Relaxed structures: Ba3SiO5

One point defect at a time was put into Ba3SiO5: O vacancy (10-fold site); O vacancy (4-fold site); He interstitial. The perfect cell has 36 atoms. Its lattice was held, and the atoms relaxed.

Ba3SiO5 (P-43m), relaxed in r2SCAN+rVV10+SOC:
{"group": "P-43m", "cell": {"a": 5.465}, "sites": [["Ba", "3c", 0, 0.5, 0.5], ["O", "1b", 0.5, 0.5, 0.5], ["O", "4e", 0.1736, 0.1736, 0.1736], ["Si", "1a", 0, 0, 0]]}

A neutral O vacancy (10-fold site) in Ba3SiO5 (P-43m), 36-atom cell, relaxed in r2SCAN:
{"group": "I-43m", "cell": {"a": 10.978}, "sites": [["Ba", "12d", 0, 0.25, 0.5], ["Ba", "12e", 0, 0, 0.2557], ["O", "6b", 0, 0, 0.5], ["O", "8c", 0.1619, 0.1619, 0.8381], ["O", "24g", 0.1616, 0.3349, 0.6651], ["Si", "8c", 0.2485, 0.2485, 0.7515]]}

A neutral O vacancy (10-fold site) in Ba3SiO5 (P-43m), 36-atom cell, relaxed in PBEsol:
{"group": "I-43m", "cell": {"a": 10.893}, "sites": [["Ba", "12d", 0, 0.25, 0.5], ["Ba", "12e", 0, 0, 0.2566], ["O", "6b", 0, 0, 0.5], ["O", "8c", 0.1604, 0.1604, 0.8396], ["O", "24g", 0.1603, 0.3358, 0.6642], ["Si", "8c", 0.2483, 0.2483, 0.7517]]}

A neutral O vacancy (10-fold site) in Ba3SiO5 (P-43m), 36-atom cell, relaxed in r2SCAN+rVV10+SOC:
{"group": "I-43m", "cell": {"a": 10.929}, "sites": [["Ba", "12d", 0, 0.25, 0.5], ["Ba", "12e", 0, 0, 0.2557], ["O", "6b", 0, 0, 0.5], ["O", "8c", 0.1616, 0.1616, 0.8384], ["O", "24g", 0.1614, 0.3353, 0.6647], ["Si", "8c", 0.2485, 0.2485, 0.7515]]}

A neutral O vacancy (4-fold site) in Ba3SiO5 (P-43m), 36-atom cell, relaxed in r2SCAN:
{"group": "R3m", "cell": {"a": 15.525, "c": 9.507}, "sites": [["Ba", "9b", 0.0849, 0.1698, 0.6649], ["Ba", "9b", 0.1665, 0.0832, 0.3316], ["Ba", "18c", 0.0006, 0.2492, 0.0004], ["O", "3a", 0, 0, 0.5163], ["O", "9b", 0.109, 0.2179, 0.3901], ["O", "9b", 0.1149, 0.0574, 0.0578], ["O", "9b", 0.1672, 0.3344, 0.8346], ["O", "9b", 0.1673, 0.3346, 0.1605], ["O", "18c", 0.1089, 0.3909, 0.3916], ["Si", "3a", 0, 0, 0.9884], ["Si", "9b", 0.1669, 0.3338, 0.3334]]}

A neutral O vacancy (4-fold site) in Ba3SiO5 (P-43m), 36-atom cell, relaxed in PBEsol:
{"group": "R3m", "cell": {"a": 15.405, "c": 9.433}, "sites": [["Ba", "9b", 0.0848, 0.1696, 0.6654], ["Ba", "9b", 0.1666, 0.0833, 0.3314], ["Ba", "18c", 0.0006, 0.2492, 0.0003], ["O", "3a", 0, 0, 0.5181], ["O", "9b", 0.1082, 0.2165, 0.3911], ["O", "9b", 0.1163, 0.0581, 0.0575], ["O", "9b", 0.1672, 0.3344, 0.1583], ["O", "9b", 0.1673, 0.3346, 0.8348], ["O", "18c", 0.1082, 0.3917, 0.3922], ["Si", "3a", 0, 0, 0.9869], ["Si", "9b", 0.1669, 0.3338, 0.3334]]}

A neutral O vacancy (4-fold site) in Ba3SiO5 (P-43m), 36-atom cell, relaxed in r2SCAN+rVV10+SOC:
{"group": "R3m", "cell": {"a": 15.456, "c": 9.465}, "sites": [["Ba", "9b", 0.0849, 0.1698, 0.6652], ["Ba", "9b", 0.1662, 0.0831, 0.3315], ["Ba", "18c", 0.0007, 0.2493, 0.0007], ["O", "3a", 0, 0, 0.5157], ["O", "9b", 0.1088, 0.2175, 0.39], ["O", "9b", 0.1152, 0.0576, 0.0572], ["O", "9b", 0.1672, 0.3344, 0.8344], ["O", "9b", 0.1675, 0.335, 0.16], ["O", "18c", 0.1087, 0.3912, 0.3921], ["Si", "3a", 0, 0, 0.9873], ["Si", "9b", 0.1669, 0.3339, 0.3335]]}

A neutral He interstitial in Ba3SiO5 (P-43m), 36-atom cell, relaxed in r2SCAN (doubtful: the cells may differ in a second way, such as a distortion that only some of them made, so their differences needn't come from the stated change):
37
Lattice="-5.4889 -5.4889 -5.4889 -5.4889 -5.4889 5.4889 -5.4889 5.4889 5.4889" pbc="T T T"
O -8.01 -2.945 -2.624
Ba -5.406 -2.917 -2.638
O -9.878 -6.436 -1.061
O -4.573 -0.989 -0.916
Si -10.796 -5.52 -0.044
Ba -8.112 -2.648 0.005
O -5.646 -3.823 0.157
O -9.828 -4.496 0.81
O -6.4 -6.323 0.912
O -10.051 0.856 0.885
O -11.569 -6.522 1.015
O -6.49 -0.672 1.001
Ba -11.01 -2.736 2.499
Ba -5.494 -2.648 2.623
Ba -2.652 -0.091 2.592
Ba -13.569 -5.58 2.652
Ba -5.457 2.693 2.721
Ba -8.239 -5.509 2.75
O -8.379 -2.607 2.89
Ba -8.346 -0.013 2.857
O -11.202 -0.274 3.823
O -6.299 -4.496 4.339
O -11.827 -4.474 4.417
O -6.374 0.856 4.563
He -10.544 -2.48 5.055
Si -10.909 0.046 5.42
Ba -8.34 2.572 5.406
Si -10.941 -5.403 5.452
Ba -13.699 -2.796 5.457
Ba -7.988 -2.736 5.521
O -9.312 -0.274 5.713
O -6.504 4.456 6.08
O -9.906 -4.474 6.338
O -8.353 2.544 8.01
O -13.636 -2.748 8.148
O -9.917 -0.947 9.878
Si -10.933 -0.031 10.796

A neutral He interstitial in Ba3SiO5 (P-43m), 36-atom cell, relaxed in PBEsol (doubtful: the cells may differ in a second way, such as a distortion that only some of them made, so their differences needn't come from the stated change):
37
Lattice="-5.4463 -5.4463 -5.4463 -5.4463 -5.4463 5.4463 -5.4463 5.4463 5.4463" pbc="T T T"
O -7.94 -2.931 -2.594
Ba -5.363 -2.894 -2.616
O -9.788 -6.4 -1.058
O -4.519 -0.981 -0.928
Si -10.716 -5.478 -0.043
Ba -8.053 -2.627 0.005
O -5.603 -3.77 0.157
O -9.747 -4.453 0.824
O -6.354 -6.289 0.907
O -9.956 0.864 0.884
O -11.5 -6.485 1.014
O -6.45 -0.689 1.003
Ba -10.926 -2.717 2.485
Ba -13.467 -5.537 2.63
Ba -5.452 -2.627 2.606
Ba -2.63 -0.091 2.574
Ba -8.169 -5.468 2.723
Ba -5.42 2.671 2.701
Ba -8.284 -0.013 2.838
O -8.323 -2.581 2.877
O -11.109 -0.265 3.766
O -6.27 -4.453 4.3
O -11.755 -4.429 4.378
O -6.33 0.864 4.509
He -10.452 -2.462 5.006
Si -10.857 -5.363 5.411
Ba -13.593 -2.776 5.42
Si -10.819 0.05 5.372
Ba -8.276 2.552 5.363
Ba -7.931 -2.717 5.479
O -9.212 -0.265 5.662
O -6.461 4.408 6.054
O -9.824 -4.429 6.309
O -8.299 2.515 7.94
O -13.526 -2.721 8.08
O -9.834 -0.953 9.788
Si -10.849 -0.032 10.716

A neutral He interstitial in Ba3SiO5 (P-43m), 36-atom cell, relaxed in r2SCAN+rVV10+SOC (doubtful: the cells may differ in a second way, such as a distortion that only some of them made, so their differences needn't come from the stated change):
37
Lattice="-5.4647 -5.4647 -5.4647 -5.4647 -5.4647 5.4647 -5.4647 5.4647 5.4647" pbc="T T T"
O -7.984 -2.929 -2.615
Ba -5.384 -2.91 -2.622
O -9.838 -6.417 -1.059
O -4.559 -0.999 -0.905
Si -10.745 -5.496 -0.041
Ba -8.07 -2.628 0.008
O -5.618 -3.802 0.153
O -1.031 -1.026 0.579
O -9.77 -4.47 0.798
O -6.376 -6.3 0.911
O -10.011 0.851 0.889
O -11.508 -6.491 1.031
O -6.472 -0.644 1.008
Ba -10.963 -2.724 2.476
Ba -13.513 -5.557 2.643
Ba -5.473 -2.628 2.605
Ba -2.643 -0.093 2.583
Ba -8.21 -5.485 2.745
Ba -5.432 2.676 2.708
O -8.339 -2.602 2.874
Ba -8.319 -0.013 2.854
O -11.151 -0.277 3.799
O -6.263 -4.47 4.306
O -11.768 -4.448 4.383
O -6.353 0.851 4.547
He -10.49 -2.468 5.025
Si -10.892 -5.374 5.427
Ba -13.637 -2.789 5.432
Si -10.86 0.042 5.396
Ba -8.307 2.554 5.384
Ba -7.941 -2.724 5.499
O -9.263 -0.277 5.687
O -9.848 -4.448 6.304
O -8.314 2.536 7.984
O -13.578 -2.736 8.114
O -9.87 -0.953 9.838
Si -10.888 -0.032 10.745
